Relaxed structures: ZrTiN2

The amount of Ta in ZrTiN2 was varied, by putting it in place of one Zr atom in cells of 36 and 16 atoms. In each cell the atoms and the lattice relaxed.

Ta substituting for Zr in ZrTiN2 (P-6m2), 11.1% Ta, relaxed in r2SCAN (VASP):
{"group": "R3m", "cell": {"a": 9.171, "c": 15.923}, "sites": [["N", "9b", 0.1077, 0.2153, 0.2251], ["N", "9b", 0.1078, 0.2156, 0.0527], ["N", "9b", 0.1108, 0.5554, 0.0511], ["N", "9b", 0.1109, 0.5555, 0.5602], ["N", "9b", 0.1109, 0.2218, 0.7179], ["N", "9b", 0.111, 0.5555, 0.2263], ["Ta", "3a", 0, 0, 0.1387], ["Ti", "9b", 0.2219, 0.1109, 0.3058], ["Ti", "9b", 0.2219, 0.4439, 0.6385], ["Ti", "9b", 0.2221, 0.4442, 0.3057], ["Zr", "3a", 0, 0, 0.4723], ["Zr", "3a", 0, 0, 0.8057], ["Zr", "18c", 0.002, 0.3345, 0.8056]]}

Ta substituting for Zr in ZrTiN2 (P-6m2), 11.1% Ta, relaxed in PBEsol (VASP):
{"group": "R3m", "cell": {"a": 9.11, "c": 15.77}, "sites": [["N", "9b", 0.1078, 0.2155, 0.2253], ["N", "9b", 0.1079, 0.2158, 0.0526], ["N", "9b", 0.1108, 0.5554, 0.051], ["N", "9b", 0.1108, 0.5554, 0.5604], ["N", "9b", 0.1109, 0.5555, 0.2265], ["N", "9b", 0.111, 0.2219, 0.7176], ["Ta", "3a", 0, 0, 0.1388], ["Ti", "9b", 0.222, 0.111, 0.3058], ["Ti", "9b", 0.2221, 0.4441, 0.3055], ["Ti", "9b", 0.2221, 0.4442, 0.6386], ["Zr", "3a", 0, 0, 0.4723], ["Zr", "3a", 0, 0, 0.8056], ["Zr", "18c", 0.0016, 0.3342, 0.8056]]}

Ta substituting for Zr in ZrTiN2 (P-6m2), 25% Ta, relaxed in r2SCAN (VASP):
{"group": "Fmm2", "cell": {"a": 6.087, "b": 10.606, "c": 10.547}, "sites": [["N", "8c", 0, 0.1292, 0.1294], ["N", "8c", 0, 0.1324, 0.6247], ["N", "16e", 0.2429, 0.1298, 0.3731], ["Ta", "4a", 0, 0, 0.2913], ["Ti", "8b", 0.25, 0.25, 0.2083], ["Ti", "8c", 0, 0.2496, 0.9585], ["Zr", "4a", 0, 0, 0.7908], ["Zr", "8d", 0.2488, 0, 0.542]]}

Ta substituting for Zr in ZrTiN2 (P-6m2), 25% Ta, relaxed in PBEsol (VASP):
{"group": "Fmm2", "cell": {"a": 6.048, "b": 10.507, "c": 10.479}, "sites": [["N", "8c", 0, 0.1294, 0.3793], ["N", "8c", 0, 0.1327, 0.8746], ["N", "16e", 0.243, 0.1299, 0.6232], ["Ta", "4a", 0, 0, 0.5414], ["Ti", "8b", 0.25, 0.25, 0.4584], ["Ti", "8c", 0, 0.2493, 0.2084], ["Zr", "4a", 0, 0, 0.0407], ["Zr", "8d", 0.2487, 0, 0.792]]}
